Relaxed structures from a DFT study of interstitial W in Pb2ZrTiO6 (R3m)

They can include metastable forms and reference structures, such as a clean host or a free molecule. Learned potentials proposed many of the starting structures, and made any amorphous part.

A periodic cell (O36Pb12Ti6WZr6, charge -2), relaxed in HSE06:
61
Lattice="5.7339 -6.621 -4.7477 -2.867 8.2762 -4.7477 5.7339 6.621 4.7477" pbc="T T T"
O 4.376 2.281 -7.617
W 1.51 4.177 -6.391
Ti 2.701 1.701 -6.261
O 4.305 0.766 -5.297
O 3.137 3.313 -5.273
O 7.205 5.794 -5.288
O 4.44 5.905 -5.2
O 1.529 5.996 -5.244
O 5.602 -1.757 -5.087
Pb 3.02 -1.528 -4.845
Pb 5.564 3.484 -4.839
Pb 2.926 8.054 -4.842
Zr 5.752 0.125 -3.909
Zr 2.641 4.834 -3.875
Zr 8.569 4.993 -3.832
Pb 6.313 -2.952 -3.13
O 7.396 9.105 -2.956
O 4.155 -0.686 -2.866
O 5.602 1.821 -2.881
O 4.414 4.244 -2.886
O 2.947 6.645 -2.915
O 1.527 8.929 -2.908
O 4.218 8.943 -2.865
O 7.264 -0.78 -2.802
O 7.117 4.046 -2.807
O 8.636 6.648 -2.785
O 1.388 4.052 -2.56
Pb 5.368 6.447 -2.58
Pb 3.029 1.46 -2.456
Pb -0.287 6.811 -2.501
Pb 8.691 1.765 -2.392
Ti 2.751 8.295 -1.559
Ti 2.832 -1.791 -1.51
Ti -0.037 3.316 -1.546
Ti 5.773 3.309 -1.476
Ti 8.648 -1.586 -1.429
O 2.799 0.041 -0.591
O 4.247 2.5 -0.604
O 9.918 2.486 -0.553
O 4.161 7.216 -0.577
O 1.414 7.383 -0.602
O 2.791 9.867 -0.617
O 8.68 0.012 -0.526
O 7.093 2.452 -0.529
O 5.65 4.912 -0.518
O 4.253 12.42 -0.52
O 7.224 7.394 -0.43
O 1.253 2.434 -0.282
Pb 0.15 0.193 -0.165
Pb 3.034 5.152 -0.183
Pb 5.439 9.65 -0.182
Zr 2.963 1.625 0.828
Zr 8.557 1.637 0.908
Zr 5.772 6.654 0.886
O 8.692 3.497 1.837
O 4.252 5.658 1.866
O 7.147 5.653 1.921
O 2.919 3.308 1.995
O 4.347 10.708 2.005
O 5.724 8.233 2.18
Pb 5.646 3.512 2.311

A periodic cell (O36Pb12Ti6WZr6, charge +2, net moment 2 μB), relaxed in HSE06:
61
Lattice="5.7339 -6.621 -4.7477 -2.867 8.2762 -4.7477 5.7339 6.621 4.7477" pbc="T T T"
O 4.191 2.463 -7.594
W 1.355 4.261 -6.395
Ti 2.973 1.584 -6.266
O 4.221 0.834 -5.259
O 2.759 3.333 -5.282
O 1.504 5.771 -5.261
O 7.211 5.789 -5.318
O 5.631 -1.647 -5.241
O 4.409 5.851 -5.218
Pb 3.183 -1.739 -4.934
Pb 5.847 3.367 -4.81
Zr 5.775 0.075 -3.874
Zr 2.935 4.905 -3.81
Zr 8.577 5.034 -3.842
Pb 6.315 -2.971 -3.172
O 4.231 -0.836 -2.875
O 5.642 1.809 -2.894
O 7.03 4.164 -2.862
O 2.739 6.709 -2.884
O 8.47 6.81 -2.862
O 4.238 8.978 -2.89
O 1.573 9.101 -2.869
O 7.28 -0.726 -2.765
O 4.375 4.106 -2.793
O 1.334 4.187 -2.737
O 7.167 9.334 -2.733
Pb 8.739 1.41 -2.577
Pb 3.032 1.562 -2.461
Pb 0.145 6.352 -2.517
Pb 5.793 6.641 -2.438
Ti 2.77 -1.656 -1.567
Ti 0.036 3.23 -1.575
Ti 2.788 8.224 -1.566
Ti 5.742 3.31 -1.519
Ti 8.647 -1.694 -1.449
O 7.093 2.426 -0.6
O 4.277 2.512 -0.569
O 4.195 7.385 -0.571
O 1.387 7.481 -0.581
O 7.116 7.482 -0.599
O 2.802 9.927 -0.564
O 2.896 0.049 -0.533
O 8.772 -0.011 -0.544
O 1.342 2.478 -0.462
O 9.995 2.568 -0.535
O 5.658 4.948 -0.525
O 4.295 12.469 -0.486
Pb 0.162 0.024 -0.162
Pb 5.688 -0.115 -0.093
Pb 3.169 5.011 -0.144
Pb 5.194 9.627 0.01
Zr 8.446 1.604 0.656
Zr 5.875 6.57 0.847
Zr 2.914 1.585 0.864
O 4.236 5.817 1.847
O 3 3.405 1.924
O 8.55 3.35 1.864
O 7.23 5.803 1.984
O 5.697 8.329 2.009
O 4.338 10.81 1.972
Pb 5.637 3.242 2.299

A periodic cell (O36Pb12Ti6WZr6, charge +1, net moment 1 μB), relaxed in HSE06:
61
Lattice="5.7339 -6.621 -4.7477 -2.867 8.2762 -4.7477 5.7339 6.621 4.7477" pbc="T T T"
O 4.099 2.404 -7.653
Ti 2.858 1.799 -6.245
Pb 3.384 -1.29 -5.549
O 5.823 -1.745 -5.255
O 2.717 3.36 -5.33
O 1.351 5.769 -5.33
O 4.222 5.806 -5.326
O 4.277 1.032 -5.245
O 7.066 5.807 -5.226
Pb 0.107 3.396 -4.844
Pb 5.714 3.279 -4.735
Zr 8.613 4.955 -3.974
Zr 5.753 0.017 -3.85
Zr 2.872 4.998 -3.885
O 5.695 1.728 -2.859
O 4.277 4.005 -2.884
O 1.272 4.098 -2.913
O 1.365 9.011 -2.874
O 7.152 8.954 -2.853
O 4.26 -0.893 -2.83
O 7.206 -0.929 -2.832
O 7.052 4.092 -2.824
O 8.453 6.647 -2.818
O 2.714 6.701 -2.834
O 4.157 9.001 -2.844
Pb 5.686 -3.049 -2.484
Pb 3.056 1.711 -2.514
Pb 8.782 1.828 -2.539
Pb 5.989 6.722 -2.537
Pb 0.242 6.793 -2.524
Pb 2.289 11.252 -2.371
Ti 2.812 -1.621 -1.478
Ti 8.54 -1.59 -1.48
Ti 0.064 3.288 -1.513
Ti 5.742 3.29 -1.533
Ti 2.95 8.204 -1.463
O 2.81 -0.031 -0.569
O 1.423 2.433 -0.625
O 1.425 7.401 -0.554
O 8.585 -0.082 -0.48
O 7.146 2.328 -0.538
O 4.28 2.405 -0.547
O 10.059 2.403 -0.545
O 5.669 4.984 -0.457
O 4.233 7.41 -0.506
O 7.131 7.49 -0.549
O 4.311 12.428 -0.468
O 2.821 9.817 -0.444
Pb 5.669 0.092 -0.036
Pb 2.863 5.016 -0.006
W 7.056 4.07 0.598
Zr 2.714 1.641 0.794
Zr 8.588 1.587 0.819
Zr 5.713 6.69 0.884
O 8.425 3.408 1.839
O 2.812 3.371 1.854
O 7.181 5.682 1.905
O 4.158 5.782 1.913
O 5.631 8.409 1.869
O 4.237 10.673 1.999
Pb 5.665 6.584 4.657

A periodic cell (O36Pb12Ti6WZr6, charge +6), relaxed in DD-RSH-CAM:
61
Lattice="5.7339 -6.621 -4.7477 -2.867 8.2762 -4.7477 5.7339 6.621 4.7477" pbc="T T T"
O 4.233 2.447 -7.512
Ti 3.084 1.671 -6.288
O 5.82 -1.561 -5.26
O 2.845 3.36 -5.325
O 7.248 6.037 -5.326
O 4.282 0.891 -5.17
O 1.405 5.877 -5.192
O 4.361 5.928 -5.241
O 4.429 -3.944 -5.07
Pb 5.74 3.139 -4.782
Pb 0.02 3.617 -4.223
Zr 8.616 5.016 -4.013
Zr 2.886 5.03 -3.929
Zr 5.573 -0.111 -3.774
O 7.14 8.762 -3.012
O 4.423 8.863 -3.033
O 7.288 -0.777 -2.863
Pb 8.513 1.348 -2.912
O 7.095 4.219 -2.903
O 1.606 9.185 -2.875
O 5.731 1.762 -2.809
O 4.417 4.173 -2.847
Pb 5.751 6.086 -2.764
O 2.808 6.77 -2.82
O 4.226 -1.072 -2.73
O 0.127 1.858 -2.748
O -1.334 4.248 -2.737
O 1.416 4.209 -2.739
O 8.625 6.596 -2.594
Pb 5.437 -3.343 -2.41
Pb 2.713 1.768 -2.438
Pb 0 6.544 -2.416
O 5.858 10.726 -2.347
W 5.782 8.918 -1.785
Ti 8.5 -1.666 -1.572
Ti 2.707 8.312 -1.577
Ti 5.619 3.227 -1.533
Ti 2.807 -1.424 -1.404
Ti 0.061 3.351 -1.299
O 8.726 0.108 -0.769
Pb 8.416 5.001 -0.707
O 4.502 7.896 -0.725
O 6.982 7.854 -0.692
O 2.858 10.051 -0.658
O 5.867 5.121 -0.638
O 2.95 0.116 -0.499
O 1.512 2.617 -0.456
O 4.306 2.61 -0.498
O 7.134 2.705 -0.546
O 1.531 7.583 -0.449
O 4.354 12.567 -0.449
Pb 5.548 -0.126 -0.112
Pb 2.856 4.931 -0.11
Zr 8.554 1.736 0.34
Zr 5.844 6.649 0.819
Zr 2.809 1.711 0.947
O 4.227 5.995 1.699
O 3.013 3.498 1.926
O 7.262 5.846 1.995
Pb 5.591 3.296 2.225
Pb 5.554 6.479 4.363

A periodic cell (O36Pb12Ti6WZr6, charge +5, net moment 1 μB), relaxed in DD-RSH-CAM:
61
Lattice="5.7339 -6.621 -4.7477 -2.867 8.2762 -4.7477 5.7339 6.621 4.7477" pbc="T T T"
O 4.262 2.412 -7.539
Ti 3.116 1.66 -6.328
O 2.888 3.353 -5.353
O 5.885 -1.549 -5.275
O 7.235 6.01 -5.25
O 4.33 0.891 -5.181
O 1.384 5.86 -5.187
O 4.378 5.937 -5.219
O 4.453 -3.978 -5.038
Pb 5.726 3.168 -4.811
Pb 2.717 8.158 -4.801
Pb -0.015 4.079 -4.484
Zr 2.926 5.013 -3.946
Zr 8.583 5.049 -3.945
Zr 5.571 -0.111 -3.773
O 7.194 8.692 -2.981
O 7.299 -0.812 -2.881
Pb 8.289 1.547 -2.856
O 7.101 4.159 -2.922
Pb 5.724 6.122 -2.865
O 4.389 8.925 -2.933
O 1.59 9.131 -2.878
O 5.848 1.729 -2.829
O 4.409 4.105 -2.85
O 1.448 4.158 -2.775
O 2.829 6.732 -2.824
O 4.228 -1.108 -2.749
O 0.135 1.741 -2.619
Pb 5.421 -3.381 -2.495
Pb 2.567 1.86 -2.536
O 8.614 6.547 -2.523
Pb 0.123 6.651 -2.351
O 5.962 10.719 -2.385
W 5.861 8.821 -1.702
Ti 8.51 -1.642 -1.617
Ti 2.764 8.382 -1.562
Ti 2.786 -1.357 -1.474
Ti 5.62 3.296 -1.487
Ti -0.05 3.314 -1.448
O 8.701 0.1 -0.729
O 4.519 7.83 -0.657
O 2.935 0.139 -0.552
O 7.194 2.682 -0.603
Pb 8.397 5.047 -0.62
O 5.873 5.08 -0.641
O 7.05 7.805 -0.603
O 2.836 10.024 -0.614
O 1.548 2.691 -0.481
O 1.549 7.562 -0.481
O 4.379 2.6 -0.44
O 4.378 12.548 -0.446
Pb 2.633 4.927 -0.219
Zr 8.545 1.724 0.418
Zr 5.726 6.65 0.843
Zr 2.806 1.735 0.88
O 4.33 5.821 1.897
O 7.267 5.813 1.936
O 3.014 3.436 1.986
O 4.362 10.788 2.088
Pb 5.503 3.364 2.203
Pb 5.476 6.536 4.241

A periodic cell (O36Pb12Ti6WZr6, charge +4), relaxed in DD-RSH-CAM:
61
Lattice="5.7339 -6.621 -4.7477 -2.867 8.2762 -4.7477 5.7339 6.621 4.7477" pbc="T T T"
O 4.153 2.43 -7.55
W 1.426 4.112 -6.357
Ti 2.998 1.457 -6.313
O 5.624 -1.708 -5.251
O 4.237 0.733 -5.259
O 2.706 3.32 -5.289
O 1.4 5.641 -5.31
O 7.17 5.768 -5.291
O 4.381 5.817 -5.187
Pb 3.15 -1.637 -4.875
Pb 5.895 3.406 -4.8
Zr 8.596 5.043 -3.869
Zr 5.724 0.111 -3.813
Zr 2.949 5.003 -3.778
Pb 6.304 -2.905 -3.194
O 5.757 1.815 -2.859
O 6.993 4.222 -2.858
O 4.147 9.015 -2.865
O 4.228 -0.91 -2.843
O 7.297 -0.742 -2.773
O 4.289 4.019 -2.753
O 2.714 6.697 -2.829
O 8.471 6.744 -2.806
O 1.477 9.01 -2.836
O 1.358 4.096 -2.742
O 7.121 9.227 -2.696
Pb 8.583 1.527 -2.518
Pb 2.89 1.903 -2.405
Pb 0.185 6.48 -2.441
Pb 5.861 6.565 -2.403
Ti -0.014 3.313 -1.574
Ti 2.708 -1.503 -1.501
Ti 5.711 3.326 -1.495
Ti 2.779 8.27 -1.538
Ti 8.599 -1.693 -1.416
O 7.127 2.461 -0.583
O 1.379 7.417 -0.564
O 7.167 7.398 -0.559
O 2.876 -0.046 -0.482
O 8.715 -0.023 -0.513
O 1.36 2.421 -0.486
O 4.321 2.409 -0.535
O 10.059 2.43 -0.488
O 5.636 4.94 -0.531
O 4.181 7.387 -0.498
O 2.74 9.874 -0.496
O 4.302 12.413 -0.532
Pb -0.039 0.298 -0.249
Pb 5.589 0.047 -0.065
Pb 3.105 5.176 -0.095
Pb 5.152 9.594 0.078
Zr 8.384 1.568 0.685
Zr 2.854 1.615 0.938
Zr 5.849 6.581 0.873
O 4.298 5.703 1.895
O 8.729 3.225 2.035
O 2.928 3.368 1.979
O 7.241 5.646 1.961
O 5.714 8.281 2.009
O 4.296 10.718 2.001
Pb 5.586 3.428 2.307

A periodic cell (O36Pb12Ti6WZr6, charge +3, net moment 1 μB), relaxed in DD-RSH-CAM:
61
Lattice="5.7339 -6.621 -4.7477 -2.867 8.2762 -4.7477 5.7339 6.621 4.7477" pbc="T T T"
O 4.189 2.437 -7.599
W 1.423 4.138 -6.4
Ti 3.011 1.525 -6.259
O 5.639 -1.671 -5.256
O 4.252 0.783 -5.263
O 2.799 3.286 -5.275
O 1.408 5.666 -5.346
O 7.202 5.807 -5.313
O 4.398 5.857 -5.219
Pb 3.228 -1.737 -4.907
Pb 5.869 3.367 -4.817
Zr 5.772 0.083 -3.84
Zr 2.939 4.942 -3.818
Zr 8.579 5.036 -3.842
Pb 6.314 -2.938 -3.176
O 4.239 -0.861 -2.87
O 5.644 1.823 -2.89
O 7.005 4.192 -2.871
O 2.722 6.71 -2.891
O 8.478 6.799 -2.856
O 4.201 8.997 -2.929
O 1.545 9.081 -2.876
O 7.298 -0.716 -2.762
O 4.322 4.07 -2.792
O 7.146 9.266 -2.758
O 1.353 4.159 -2.749
Pb 8.757 1.37 -2.597
Pb 3.054 1.771 -2.466
Pb 0.155 6.349 -2.482
Pb 5.814 6.664 -2.428
Ti 0.039 3.231 -1.576
Ti 2.78 8.232 -1.564
Ti 2.712 -1.519 -1.549
Ti 5.752 3.339 -1.532
Ti 8.633 -1.687 -1.434
O 4.271 2.502 -0.58
O 7.079 2.474 -0.582
O 4.208 7.424 -0.576
O 7.148 7.443 -0.596
O 1.4 7.481 -0.569
O 2.785 9.934 -0.58
O 2.892 -0.014 -0.535
O 8.747 0 -0.545
O 1.346 2.454 -0.478
O 10.019 2.542 -0.542
O 5.628 4.965 -0.546
O 4.296 12.495 -0.522
Pb 5.702 -0.056 -0.058
Pb 0.066 0.08 -0.103
Pb 3.171 5.027 -0.129
Pb 5.188 9.641 0.024
Zr 8.418 1.638 0.637
Zr 5.884 6.578 0.84
Zr 2.902 1.606 0.888
O 4.25 5.826 1.841
O 8.636 3.308 1.947
O 2.982 3.394 1.935
O 7.25 5.715 1.96
O 5.705 8.321 1.974
O 4.337 10.812 1.962
Pb 5.643 3.259 2.327

A periodic cell (O36Pb12Ti6WZr6, charge +2, net moment 4 μB), relaxed in DD-RSH-CAM:
61
Lattice="5.7339 -6.621 -4.7477 -2.867 8.2762 -4.7477 5.7339 6.621 4.7477" pbc="T T T"
O 4.143 2.359 -7.626
Ti 2.852 1.777 -6.246
Pb 3.375 -1.323 -5.552
O 5.672 -1.668 -5.314
O 4.2 0.842 -5.265
O 2.764 3.319 -5.293
O 1.333 5.751 -5.31
O 4.213 5.831 -5.324
O 7.062 5.784 -5.291
Pb 0.149 3.441 -4.854
Pb 5.759 3.269 -4.755
Zr 8.614 4.938 -3.982
Zr 5.752 0.004 -3.857
Zr 2.897 4.986 -3.872
O 7.194 -0.959 -2.854
O 5.64 1.738 -2.867
O 4.314 4.044 -2.863
O 7.032 4.044 -2.868
O 1.274 4.118 -2.898
O 4.199 8.962 -2.851
O 1.431 9.083 -2.896
O 4.258 -0.897 -2.789
O 8.445 6.603 -2.794
O 2.706 6.711 -2.832
O 7.201 8.96 -2.829
Pb 5.697 -3.046 -2.468
Pb 3.018 1.618 -2.499
Pb 8.748 1.829 -2.459
Pb 0.286 6.741 -2.516
Pb 5.969 6.678 -2.476
Pb 2.307 11.308 -2.377
Ti 5.659 3.292 -1.596
Ti 2.847 -1.644 -1.5
Ti 8.534 -1.574 -1.488
Ti 0.056 3.267 -1.516
Ti 2.938 8.222 -1.491
O 2.769 -0.018 -0.593
O 4.257 2.439 -0.595
O 10.029 2.439 -0.561
O 1.387 2.486 -0.57
O 1.39 7.457 -0.562
O 7.086 7.518 -0.557
O 2.763 9.884 -0.555
O 8.55 -0.041 -0.519
O 7.115 2.419 -0.497
O 5.656 4.979 -0.505
O 4.202 7.438 -0.493
O 4.282 12.483 -0.463
Pb 2.95 14.756 -0.091
Pb 5.763 0.11 -0.007
Pb 2.928 4.992 0.006
W 7.076 4.096 0.656
Zr 2.73 1.629 0.809
Zr 8.67 1.563 0.867
Zr 5.672 6.745 0.874
O 2.873 3.362 1.864
O 8.491 3.353 1.901
O 7.159 5.704 1.883
O 4.138 5.796 1.895
O 5.649 8.416 1.915
O 4.221 10.682 1.98

A periodic cell (O36Pb12Ti6WZr6, charge +1, net moment 3 μB), relaxed in DD-RSH-CAM:
61
Lattice="5.7339 -6.621 -4.7477 -2.867 8.2762 -4.7477 5.7339 6.621 4.7477" pbc="T T T"
O 4.123 2.373 -7.632
Ti 2.851 1.781 -6.261
Pb 3.37 -1.318 -5.551
O 5.667 -1.68 -5.325
O 4.202 0.847 -5.287
O 2.736 3.311 -5.302
O 1.366 5.77 -5.315
O 4.235 5.815 -5.327
O 7.082 5.779 -5.304
Pb 0.128 3.406 -4.844
Pb 5.716 3.301 -4.724
Zr 8.601 4.945 -3.987
Zr 5.78 -0.005 -3.876
Zr 2.87 5.005 -3.896
O 7.21 -0.956 -2.85
O 5.629 1.711 -2.9
O 4.27 4.034 -2.906
O 1.251 4.137 -2.906
O 7.024 4.074 -2.889
O 7.193 8.932 -2.865
O 1.426 9.084 -2.897
O 4.293 -0.903 -2.816
O 8.439 6.598 -2.795
O 2.704 6.717 -2.837
O 4.195 8.963 -2.843
Pb 5.61 -3.016 -2.477
Pb 3.101 1.637 -2.505
Pb 8.786 1.794 -2.46
Pb 0.269 6.741 -2.527
Pb 5.95 6.689 -2.463
Pb 2.299 11.28 -2.38
Ti 5.698 3.308 -1.576
Ti 2.805 -1.644 -1.479
Ti 8.52 -1.588 -1.488
Ti 0.06 3.271 -1.536
Ti 2.942 8.215 -1.478
O 2.838 -0.027 -0.56
O 4.24 2.419 -0.577
O 10.059 2.397 -0.559
O 1.381 2.481 -0.579
O 1.405 7.434 -0.583
O 7.088 7.522 -0.561
O 8.597 -0.07 -0.504
O 7.157 2.376 -0.484
O 5.638 5.031 -0.466
O 4.211 7.45 -0.485
O 2.779 9.877 -0.55
O 4.324 12.452 -0.449
Pb 11.396 -0.055 -0.061
Pb 5.684 0.129 -0.018
Pb 2.988 4.977 0.01
W 7.095 4.096 0.672
Zr 2.713 1.627 0.795
Zr 8.605 1.601 0.868
Zr 5.721 6.7 0.883
O 2.902 3.369 1.846
O 8.552 3.35 1.949
O 7.197 5.729 1.948
O 4.153 5.816 1.899
O 5.629 8.433 1.888
O 4.193 10.678 1.994

A periodic cell (O36Pb12Ti6WZr6, net moment 2 μB), relaxed in DD-RSH-CAM:
61
Lattice="5.7339 -6.621 -4.7477 -2.867 8.2762 -4.7477 5.7339 6.621 4.7477" pbc="T T T"
O 4.285 2.364 -7.627
W 1.444 4.147 -6.37
Ti 2.783 1.631 -6.264
O 4.262 0.729 -5.315
O 7.179 5.771 -5.287
O 4.394 5.893 -5.267
O 5.593 -1.699 -5.241
O 2.943 3.237 -5.198
O 1.397 5.889 -5.182
Pb 3.114 -1.581 -4.872
Pb 5.618 3.488 -4.769
Pb 2.966 8.136 -4.808
Zr 5.767 0.111 -3.884
Zr 2.734 4.9 -3.866
Zr 8.543 5.009 -3.835
Pb 6.289 -2.945 -3.136
O 4.214 -0.813 -2.875
O 5.578 1.815 -2.89
O 4.412 4.23 -2.876
O 2.931 6.701 -2.882
O 1.559 8.995 -2.9
O 4.259 8.978 -2.887
O 7.307 -0.684 -2.797
O 7.074 4.059 -2.846
O 8.656 6.677 -2.803
O 7.261 9.044 -2.81
O 1.375 4.073 -2.68
Pb 5.471 6.563 -2.473
Pb 3.013 1.563 -2.445
Pb 8.646 1.642 -2.402
Pb -0.198 6.635 -2.448
Ti 0.023 3.288 -1.566
Ti 2.743 8.244 -1.574
Ti 2.834 -1.704 -1.525
Ti 5.755 3.316 -1.488
Ti 8.652 -1.615 -1.446
O 2.803 0.049 -0.591
O 7.091 2.421 -0.582
O 4.24 2.524 -0.604
O 4.205 7.34 -0.568
O 1.397 7.44 -0.602
O 2.868 9.897 -0.622
O 8.683 0.008 -0.544
O 9.952 2.526 -0.547
O 5.657 4.925 -0.526
O 7.178 7.432 -0.511
O 4.264 12.451 -0.543
O 1.276 2.462 -0.389
Pb 0.204 0.103 -0.099
Pb 3.09 5.083 -0.093
Pb 5.22 9.604 -0.007
Zr 8.586 1.646 0.824
Zr 2.952 1.62 0.862
Zr 5.838 6.576 0.898
O 2.937 3.355 1.943
O 4.269 5.691 1.874
O 7.238 5.733 1.945
O 4.359 10.734 1.917
O 8.574 3.415 1.951
O 5.705 8.293 2.04
Pb 5.693 3.361 2.358

A periodic cell (O36Pb12Ti6WZr6, charge -1, net moment 1 μB), relaxed in DD-RSH-CAM:
61
Lattice="5.7339 -6.621 -4.7477 -2.867 8.2762 -4.7477 5.7339 6.621 4.7477" pbc="T T T"
O 4.341 2.31 -7.629
W 1.439 4.152 -6.372
Ti 2.809 1.607 -6.27
O 4.298 0.73 -5.313
O 7.187 5.772 -5.294
O 5.589 -1.707 -5.189
O 2.997 3.195 -5.233
O 4.409 5.912 -5.25
O 1.361 5.957 -5.219
Pb 3.106 -1.584 -4.852
Pb 5.586 3.495 -4.768
Pb 2.995 8.135 -4.795
Zr 5.775 0.115 -3.885
Zr 2.65 4.863 -3.931
Zr 8.566 4.99 -3.844
Pb 6.266 -2.96 -3.103
O 4.186 -0.738 -2.873
O 5.58 1.824 -2.886
O 4.387 4.238 -2.914
O 2.902 6.669 -2.92
O 4.233 8.935 -2.918
O 1.544 8.986 -2.906
O 7.287 -0.704 -2.786
O 7.084 4.055 -2.845
O 8.684 6.629 -2.783
O 7.335 9 -2.808
O 1.382 4.051 -2.634
Pb 3.027 1.585 -2.46
Pb 5.396 6.475 -2.547
Pb -0.194 6.66 -2.451
Pb 8.678 1.665 -2.349
Ti 0.015 3.287 -1.552
Ti 2.75 8.244 -1.584
Ti 2.828 -1.65 -1.542
Ti 5.785 3.307 -1.477
Ti 8.655 -1.591 -1.444
O 2.765 0.086 -0.614
O 4.239 2.531 -0.61
O 4.171 7.266 -0.612
O 1.394 7.435 -0.608
O 2.893 9.88 -0.644
O 4.249 12.457 -0.551
O 8.712 0.014 -0.528
O 7.092 2.446 -0.548
O 9.927 2.536 -0.535
O 5.639 4.926 -0.538
O 7.203 7.433 -0.478
O 1.251 2.471 -0.318
Pb 0.207 0.132 -0.112
Pb 3.075 5.075 -0.125
Pb 5.296 9.604 -0.072
Zr 2.957 1.633 0.858
Zr 8.629 1.655 0.937
Zr 5.813 6.629 0.875
O 8.576 3.503 1.936
O 4.259 5.683 1.859
O 7.185 5.735 1.929
O 4.37 10.701 1.915
O 2.899 3.342 1.958
O 5.718 8.259 2.138
Pb 5.717 3.432 2.364

A periodic cell (O36Pb12Ti6WZr6, charge +4, net moment 2 μB), relaxed in DD-RSH-CAM:
61
Lattice="5.7339 -6.621 -4.7477 -2.867 8.2762 -4.7477 5.7339 6.621 4.7477" pbc="T T T"
O 4.174 2.393 -7.571
W 1.423 4.095 -6.381
Ti 2.983 1.441 -6.32
O 4.251 0.734 -5.268
O 2.695 3.305 -5.305
O 1.374 5.721 -5.27
O 7.139 5.712 -5.312
O 5.63 -1.753 -5.202
O 4.37 5.787 -5.195
Pb 3.096 -1.596 -4.819
Pb 5.799 3.467 -4.77
Zr 8.576 5.025 -3.873
Zr 5.738 0.129 -3.819
Zr 2.902 5.032 -3.794
Pb 6.271 -2.909 -3.144
O 7.007 4.156 -2.858
O 4.15 8.997 -2.883
O 4.201 -0.883 -2.842
O 7.217 -0.878 -2.816
O 5.68 1.791 -2.813
O 4.286 4.015 -2.815
O 2.742 6.704 -2.805
O 8.507 6.717 -2.807
O 1.478 9.017 -2.808
O 7.132 9.124 -2.792
O 1.353 4.091 -2.722
Pb 8.697 1.656 -2.473
Pb 2.968 1.909 -2.431
Pb 0.19 6.554 -2.434
Pb 5.809 6.655 -2.377
Ti 2.769 -1.496 -1.462
Ti 0.021 3.324 -1.546
Ti 5.734 3.336 -1.493
Ti 2.803 8.295 -1.52
Ti 8.595 -1.701 -1.435
O 8.613 -0.045 -0.562
O 9.997 2.402 -0.572
O 7.101 2.476 -0.552
O 7.197 7.363 -0.552
O 4.271 12.428 -0.55
O 2.851 -0.026 -0.473
O 4.275 2.456 -0.532
O 5.619 4.957 -0.547
O 1.408 7.419 -0.548
O 4.255 7.452 -0.508
O 2.866 9.879 -0.49
O 1.304 2.425 -0.442
Pb 5.642 0.024 -0.062
Pb 0.019 0.267 -0.11
Pb 3.117 5.152 -0.098
Pb 5.221 9.637 0.088
Zr 8.417 1.535 0.676
Zr 2.893 1.631 0.93
Zr 5.849 6.569 0.898
O 2.8 3.389 1.93
O 7.25 5.606 1.946
O 4.277 5.686 1.887
O 5.673 8.315 1.931
O 4.3 10.669 1.934
O 8.732 3.206 2.015
Pb 5.712 3.461 2.338

A periodic cell (O36Pb12Ti6WZr6, charge +2, net moment 2 μB), relaxed in DD-RSH-CAM:
61
Lattice="5.7339 -6.621 -4.7477 -2.867 8.2762 -4.7477 5.7339 6.621 4.7477" pbc="T T T"
O 4.196 2.465 -7.595
W 1.397 4.193 -6.404
Ti 2.99 1.556 -6.262
O 4.238 0.828 -5.257
O 2.774 3.304 -5.276
O 1.505 5.687 -5.291
O 7.189 5.786 -5.315
O 5.615 -1.639 -5.241
O 4.404 5.863 -5.218
Pb 3.185 -1.755 -4.93
Pb 5.838 3.383 -4.768
Pb 2.852 8.151 -4.792
Zr 5.761 0.091 -3.866
Zr 2.921 4.9 -3.791
Zr 8.584 5.039 -3.841
Pb 6.31 -2.963 -3.196
O 4.218 -0.816 -2.865
O 5.666 1.82 -2.88
O 7.028 4.187 -2.869
O 2.736 6.708 -2.897
O 4.215 8.985 -2.938
O 1.565 9.096 -2.861
O 7.272 -0.726 -2.783
O 4.381 4.106 -2.807
O 8.508 6.797 -2.846
O 1.34 4.196 -2.724
O 7.159 9.3 -2.736
Pb 8.729 1.342 -2.604
Pb 0.135 6.32 -2.491
Pb 3.004 1.56 -2.419
Pb 5.804 6.629 -2.426
Pb 2.812 11.545 -2.402
Ti 2.783 -1.615 -1.588
Ti 0.014 3.212 -1.567
Ti 2.774 8.228 -1.569
Ti 5.731 3.306 -1.516
Ti 8.633 -1.707 -1.446
O 8.718 0.002 -0.582
O 4.281 2.532 -0.566
O 7.094 2.484 -0.573
O 5.642 4.971 -0.555
O 4.201 7.415 -0.598
O 1.409 7.474 -0.567
O 7.146 7.461 -0.608
O 2.814 9.927 -0.585
O 2.82 0.103 -0.518
O 1.328 2.498 -0.453
O 9.997 2.583 -0.549
O 4.246 12.475 -0.511
Pb 0.244 -0.001 -0.141
Pb 3.173 5.014 -0.136
Pb 5.182 9.625 0.018
Zr 8.444 1.604 0.631
Zr 5.876 6.572 0.832
Zr 2.929 1.596 0.891
O 4.222 5.839 1.822
O 8.612 3.309 1.893
O 2.964 3.43 1.926
O 7.211 5.815 1.952
O 5.71 8.345 1.994
O 4.355 10.82 1.962
